Crystal record: In2TeS (R3m)

This crystal was built from Sc2TeS (R3m) by replacing Sc by In.

How was it computed?
We optimised the atoms and lattice with plane-wave r2SCAN in our DFT code, keeping the symmetry. For comparison we relaxed it with PBEsol (our DFT code), the machine-learned potential PET-MAD-S 1.6 and LDA (Quantum ESPRESSO).

Computing times, on virtual CPUs of a shared AMD EPYC server
Method | k-points | One run
r2SCAN (our DFT code) | 11×11×11 | 1.9 min on 1 CPU
PBEsol (our DFT code) | 11×11×11 | 67 s on 1 CPU
LDA (Quantum ESPRESSO) | 11×11×11 | not given
r2SCAN+D3(BJ)-ATM (our DFT code) | 11×11×11 | 50 s on 1 CPU
PET-MAD-S 1.6 | n/a | under 1 s on 1 CPU
One run is the wall time to compute the 4-atom cell from scratch, at fixed geometry with those k-points, plus any analysis of its bands, orbitals and charges, which differs between methods.

The formation energy's elemental references include the S8 molecule. The Fermi velocity is from interpolated bands, which at times puts it 10 to 20% too low. The density of states is a broadened average over interpolated bands, and can be 20% or more from the value at the Fermi level itself.

What does the calculation predict?
Property | Method and value
Formation energy (eV/atom) | r2SCAN gives −0.440, PBEsol gives −0.340, PET-MAD-S 1.6 gives −0.445, LDA gives −0.377
Volume per atom (Å³) | r2SCAN gives 26.89, PBEsol gives 25.70, PET-MAD-S 1.6 gives 27.37, LDA gives 24.80
Bulk modulus (GPa) | PET-MAD-S 1.6 gives 43
Density of states at E_F (states/eV per atom) | r2SCAN gives 0.16, PBEsol gives 0.23, LDA gives 0.24
Highest phonon at Γ (cm⁻¹) | r2SCAN gives 171, PBEsol gives 159, PET-MAD-S 1.6 gives 184
Mean Fermi velocity (10⁵ m/s) | r2SCAN gives 6.0, PBEsol gives 6.3, LDA gives 6.6

It has no band gap in r2SCAN, and the states at the Fermi level are mainly In s, Te p and S p.

What is known of its stability?
At 0 K, r2SCAN finds no imaginary vibration at the zone centre.

Where are the atoms?
{"space_group": "R3m (No. 160, hexagonal axes)", "abc_angstrom": [4.111, 4.111, 22.045], "angles": [90, 90, 120], "sites": [["S", "3a", 0, 0, 0.3895], ["In", "3a", 0, 0, 0.9931], ["In", "3a", 0, 0, 0.8114], ["Te", "3a", 0, 0, 0.5771]]}